Relaxed structures: MnCo2Al

In MnCo2Al, one Mn atom in 8 was replaced by Mg, Ni or Zn. All runs used one cell of 32 atoms, in which the atoms and the lattice relaxed.

Mg substituting for Mn in MnCo2Al (Fm-3m), 1 in 8, spin-polarized, relaxed in r2SCAN:
{"group": "Fm-3m", "cell": {"a": 11.357}, "sites": [["Al", "8c", 0.25, 0.25, 0.25], ["Al", "24e", 0, 0, 0.2516], ["Co", "32f", 0.1255, 0.1255, 0.3745], ["Co", "32f", 0.1276, 0.1276, 0.1276], ["Mg", "4a", 0, 0, 0], ["Mn", "4b", 0, 0, 0.5], ["Mn", "24d", 0, 0.25, 0.25]]}

Mg substituting for Mn in MnCo2Al (Fm-3m), 1 in 8, spin-polarized, relaxed in PBEsol:
{"group": "Fm-3m", "cell": {"a": 11.28}, "sites": [["Al", "8c", 0.25, 0.25, 0.25], ["Al", "24e", 0, 0, 0.2511], ["Co", "32f", 0.1255, 0.1255, 0.3745], ["Co", "32f", 0.1283, 0.1283, 0.1283], ["Mg", "4a", 0, 0, 0], ["Mn", "4b", 0, 0, 0.5], ["Mn", "24d", 0, 0.25, 0.25]]}

Ni substituting for Mn in MnCo2Al (Fm-3m), 1 in 8, spin-polarized, relaxed in r2SCAN:
{"group": "Fm-3m", "cell": {"a": 11.313}, "sites": [["Al", "8c", 0.25, 0.25, 0.25], ["Al", "24e", 0, 0, 0.2504], ["Co", "32f", 0.124, 0.124, 0.124], ["Co", "32f", 0.1251, 0.1251, 0.3749], ["Mn", "4b", 0, 0, 0.5], ["Mn", "24d", 0, 0.25, 0.25], ["Ni", "4a", 0, 0, 0]]}

Ni substituting for Mn in MnCo2Al (Fm-3m), 1 in 8, spin-polarized, relaxed in PBEsol:
{"group": "Fm-3m", "cell": {"a": 11.243}, "sites": [["Al", "8c", 0.25, 0.25, 0.25], ["Al", "24e", 0, 0, 0.2502], ["Co", "32f", 0.1244, 0.1244, 0.1244], ["Co", "32f", 0.1251, 0.1251, 0.3749], ["Mn", "4b", 0, 0, 0.5], ["Mn", "24d", 0, 0.25, 0.25], ["Ni", "4a", 0, 0, 0]]}

Zn substituting for Mn in MnCo2Al (Fm-3m), 1 in 8, spin-polarized, relaxed in r2SCAN:
{"group": "Fm-3m", "cell": {"a": 11.36}, "sites": [["Al", "8c", 0.25, 0.25, 0.25], ["Al", "24e", 0, 0, 0.2532], ["Co", "32f", 0.1241, 0.1241, 0.1241], ["Co", "32f", 0.1251, 0.1251, 0.3749], ["Mn", "4b", 0, 0, 0.5], ["Mn", "24d", 0, 0.25, 0.25], ["Zn", "4a", 0, 0, 0]]}

Zn substituting for Mn in MnCo2Al (Fm-3m), 1 in 8, spin-polarized, relaxed in PBEsol:
{"group": "Fm-3m", "cell": {"a": 11.253}, "sites": [["Al", "8c", 0.25, 0.25, 0.25], ["Al", "24e", 0, 0, 0.2506], ["Co", "32f", 0.1253, 0.1253, 0.3747], ["Co", "32f", 0.1267, 0.1267, 0.1267], ["Mn", "4b", 0, 0, 0.5], ["Mn", "24d", 0, 0.25, 0.25], ["Zn", "4a", 0, 0, 0]]}
